Relaxed structures: Hg2Zn2Se3Te

Biaxial strain was applied to Hg2Zn2Se3Te in the (001) plane. Positive strain is tensile. Indices refer to the conventional cell of the ordered crystal (Cm). The atoms and the rest of the lattice relaxed, so that the only stress is the imposed one.

Hg2Zn2Se3Te (Cm), relaxed in BEEF-vdW (VASP):
{"group": "Cm", "cell": {"a": 14.494, "b": 4.358, "c": 7.544, "beta": 100.06}, "sites": [["Hg", "2a", 0.0061, 0, 0.0005], ["Hg", "2a", 0.4937, 0, 0.4997], ["Se", "2a", 0.072, 0, 0.6847], ["Se", "2a", 0.0746, 0.5, 0.1978], ["Se", "2a", 0.3026, 0, 0.4337], ["Te", "2a", 0.3057, 0.5, 0.9358], ["Zn", "2a", 0.2471, 0, 0.7348], ["Zn", "2a", 0.2483, 0.5, 0.2629]]}

Hg2Zn2Se3Te (Cm), -2.4% biaxial strain in the (001) plane, relaxed in r2SCAN (our DFT code):
{"group": "Cm", "cell": {"a": 13.828, "b": 4.162, "c": 7.541, "beta": 98.36}, "sites": [["Hg", "2a", 0.0052, 0.5, 0.5011], ["Hg", "2a", 0.493, 0.5, 0.9996], ["Se", "2a", 0.1979, 0.5, 0.5665], ["Se", "2a", 0.4265, 0, 0.8008], ["Se", "2a", 0.4295, 0.5, 0.313], ["Te", "2a", 0.1956, 0, 0.0645], ["Zn", "2a", 0.2501, 0, 0.7374], ["Zn", "2a", 0.2521, 0.5, 0.2671]]}

Hg2Zn2Se3Te (Cm), -2.4% biaxial strain in the (001) plane, relaxed in PBEsol (our DFT code):
{"group": "Cm", "cell": {"a": 13.709, "b": 4.133, "c": 7.498, "beta": 98.4}, "sites": [["Hg", "2a", 0.0047, 0.5, 0.5013], ["Hg", "2a", 0.4928, 0.5, 0.9997], ["Se", "2a", 0.1978, 0.5, 0.5664], ["Se", "2a", 0.4272, 0, 0.8013], ["Se", "2a", 0.4301, 0.5, 0.3128], ["Te", "2a", 0.1959, 0, 0.0641], ["Zn", "2a", 0.2498, 0, 0.7373], ["Zn", "2a", 0.2518, 0.5, 0.2672]]}

Hg2Zn2Se3Te (Cm), -1.2% biaxial strain in the (001) plane, relaxed in r2SCAN (our DFT code):
{"group": "Cm", "cell": {"a": 13.998, "b": 4.213, "c": 7.455, "beta": 99.21}, "sites": [["Hg", "2a", 0.0061, 0.5, 0.5007], ["Hg", "2a", 0.4932, 0.5, 0.9992], ["Se", "2a", 0.1976, 0.5, 0.5666], ["Se", "2a", 0.426, 0, 0.8013], ["Se", "2a", 0.4291, 0.5, 0.3144], ["Te", "2a", 0.1947, 0, 0.0644], ["Zn", "2a", 0.2506, 0, 0.7371], ["Zn", "2a", 0.2527, 0.5, 0.2664]]}

Hg2Zn2Se3Te (Cm), -1.2% biaxial strain in the (001) plane, relaxed in PBEsol (our DFT code):
{"group": "Cm", "cell": {"a": 13.877, "b": 4.184, "c": 7.411, "beta": 99.23}, "sites": [["Hg", "2a", 0.0056, 0.5, 0.5007], ["Hg", "2a", 0.493, 0.5, 0.9991], ["Se", "2a", 0.1974, 0.5, 0.5666], ["Se", "2a", 0.4267, 0, 0.8016], ["Se", "2a", 0.4296, 0.5, 0.3142], ["Te", "2a", 0.1949, 0, 0.0642], ["Zn", "2a", 0.2503, 0, 0.7371], ["Zn", "2a", 0.2525, 0.5, 0.2665]]}

Hg2Zn2Se3Te (Cm), +1.2% biaxial strain in the (001) plane, relaxed in r2SCAN (our DFT code):
{"group": "Cm", "cell": {"a": 14.337, "b": 4.316, "c": 7.289, "beta": 101.02}, "sites": [["Hg", "2a", 0.0065, 0, 0.0025], ["Hg", "2a", 0.4925, 0, 0.5009], ["Se", "2a", 0.0715, 0, 0.6834], ["Se", "2a", 0.0749, 0.5, 0.1985], ["Se", "2a", 0.303, 0, 0.4327], ["Te", "2a", 0.3068, 0.5, 0.9351], ["Zn", "2a", 0.2463, 0, 0.7342], ["Zn", "2a", 0.2485, 0.5, 0.2626]]}

Hg2Zn2Se3Te (Cm), +1.2% biaxial strain in the (001) plane, relaxed in PBEsol (our DFT code):
{"group": "Cm", "cell": {"a": 14.215, "b": 4.285, "c": 7.242, "beta": 101.02}, "sites": [["Hg", "2a", 0.0067, 0, 0.0025], ["Hg", "2a", 0.493, 0, 0.5008], ["Se", "2a", 0.071, 0, 0.6835], ["Se", "2a", 0.0743, 0.5, 0.1981], ["Se", "2a", 0.3032, 0, 0.4327], ["Te", "2a", 0.3067, 0.5, 0.9352], ["Zn", "2a", 0.2464, 0, 0.7344], ["Zn", "2a", 0.2487, 0.5, 0.2628]]}

Hg2Zn2Se3Te (Cm), +2.4% biaxial strain in the (001) plane, relaxed in r2SCAN (our DFT code):
{"group": "Cm", "cell": {"a": 14.508, "b": 4.367, "c": 7.209, "beta": 101.98}, "sites": [["Hg", "2a", 0.0064, 0, 0.0038], ["Hg", "2a", 0.4919, 0, 0.5023], ["Se", "2a", 0.0718, 0, 0.6826], ["Se", "2a", 0.0754, 0.5, 0.1987], ["Se", "2a", 0.3032, 0, 0.432], ["Te", "2a", 0.3074, 0.5, 0.9346], ["Zn", "2a", 0.2458, 0, 0.734], ["Zn", "2a", 0.248, 0.5, 0.262]]}

Hg2Zn2Se3Te (Cm), +2.4% biaxial strain in the (001) plane, relaxed in PBEsol (our DFT code):
{"group": "Cm", "cell": {"a": 14.384, "b": 4.336, "c": 7.161, "beta": 102.0}, "sites": [["Hg", "2a", 0.0066, 0, 0.0036], ["Hg", "2a", 0.4924, 0, 0.502], ["Se", "2a", 0.0713, 0, 0.6827], ["Se", "2a", 0.0747, 0.5, 0.1984], ["Se", "2a", 0.3035, 0, 0.432], ["Te", "2a", 0.3073, 0.5, 0.9347], ["Zn", "2a", 0.246, 0, 0.7342], ["Zn", "2a", 0.2482, 0.5, 0.2624]]}

Hg2Zn2Se3Te (Cm), +2.4% biaxial strain in the (001) plane, relaxed in BEEF-vdW (VASP):
{"group": "Cm", "cell": {"a": 14.843, "b": 4.463, "c": 7.386, "beta": 101.87}, "sites": [["Hg", "2a", 0.006, 0, 0.0049], ["Hg", "2a", 0.4925, 0, 0.5042], ["Se", "2a", 0.0725, 0, 0.6846], ["Se", "2a", 0.0756, 0.5, 0.1995], ["Se", "2a", 0.3029, 0, 0.4312], ["Te", "2a", 0.3068, 0.5, 0.9333], ["Zn", "2a", 0.2462, 0, 0.7327], ["Zn", "2a", 0.2475, 0.5, 0.2595]]}

Hg2Zn2Se3Te (Cm), +2.4% biaxial strain in the (001) plane, other dimensions held, relaxed in r2SCAN (our DFT code):
{"group": "Cm", "cell": {"a": 14.507, "b": 4.367, "c": 7.376, "beta": 100.33}, "sites": [["Hg", "2a", 0.0062, 0, 0.0033], ["Hg", "2a", 0.4935, 0, 0.5017], ["Se", "2a", 0.0715, 0, 0.6838], ["Se", "2a", 0.0748, 0.5, 0.1976], ["Se", "2a", 0.3036, 0, 0.4329], ["Te", "2a", 0.3068, 0.5, 0.9343], ["Zn", "2a", 0.2459, 0, 0.734], ["Zn", "2a", 0.2479, 0.5, 0.2625]]}

Hg2Zn2Se3Te (Cm), +2.4% biaxial strain in the (001) plane, other dimensions held, relaxed in PBEsol (our DFT code):
{"group": "Cm", "cell": {"a": 14.383, "b": 4.336, "c": 7.332, "beta": 100.34}, "sites": [["Hg", "2a", 0.0064, 0, 0.0032], ["Hg", "2a", 0.494, 0, 0.5015], ["Se", "2a", 0.0709, 0, 0.6838], ["Se", "2a", 0.0741, 0.5, 0.1971], ["Se", "2a", 0.3038, 0, 0.433], ["Te", "2a", 0.3067, 0.5, 0.9345], ["Zn", "2a", 0.246, 0, 0.7343], ["Zn", "2a", 0.2481, 0.5, 0.2628]]}
